Relaxed structures: Sn7Ge6Si

In Sn7Ge6Si, every Ge atom was replaced by C or Pb. Each began in the structure of Sn7Ge6Si, and the atoms and the lattice relaxed within its symmetry.

Sn7Ge6Si (R3m), relaxed in PBEsol (VASP):
{"group": "R3m", "cell": {"a": 4.309, "c": 74.134}, "sites": [["Ge", "3a", 0, 0, 0.0004], ["Ge", "3a", 0, 0, 0.142], ["Ge", "3a", 0, 0, 0.3959], ["Ge", "3a", 0, 0, 0.8183], ["Ge", "3a", 0, 0, 0.8515], ["Ge", "3a", 0, 0, 0.9672], ["Si", "3a", 0, 0, 0.1095], ["Sn", "3a", 0, 0, 0.2506], ["Sn", "3a", 0, 0, 0.2886], ["Sn", "3a", 0, 0, 0.4316], ["Sn", "3a", 0, 0, 0.5302], ["Sn", "3a", 0, 0, 0.5682], ["Sn", "3a", 0, 0, 0.679], ["Sn", "3a", 0, 0, 0.7172]]}

Sn7C6Si (R3m), unstable to distortion according to a learned potential, relaxed in PBEsol (VASP):
{"group": "R3m", "cell": {"a": 3.327, "c": 77.948}, "sites": [["C", "3a", 0, 0, 0.1457], ["C", "3a", 0, 0, 0.3931], ["C", "3a", 0, 0, 0.82], ["C", "3a", 0, 0, 0.8385], ["C", "3a", 0, 0, 0.9804], ["C", "3a", 0, 0, 0.9987], ["Si", "3a", 0, 0, 0.1217], ["Sn", "3a", 0, 0, 0.2623], ["Sn", "3a", 0, 0, 0.2997], ["Sn", "3a", 0, 0, 0.4221], ["Sn", "3a", 0, 0, 0.5178], ["Sn", "3a", 0, 0, 0.555], ["Sn", "3a", 0, 0, 0.6789], ["Sn", "3a", 0, 0, 0.7161]]}

Sn7Pb6Si (R3m), relaxed in PBEsol (VASP):
{"group": "R3m", "cell": {"a": 4.662, "c": 81.104}, "sites": [["Pb", "3a", 0, 0, 0.036], ["Pb", "3a", 0, 0, 0.1429], ["Pb", "3a", 0, 0, 0.1795], ["Pb", "3a", 0, 0, 0.6054], ["Pb", "3a", 0, 0, 0.861], ["Pb", "3a", 0, 0, 0.9993], ["Si", "3a", 0, 0, 0.894], ["Sn", "3a", 0, 0, 0.285], ["Sn", "3a", 0, 0, 0.3197], ["Sn", "3a", 0, 0, 0.4286], ["Sn", "3a", 0, 0, 0.4635], ["Sn", "3a", 0, 0, 0.5693], ["Sn", "3a", 0, 0, 0.7154], ["Sn", "3a", 0, 0, 0.7504]]}
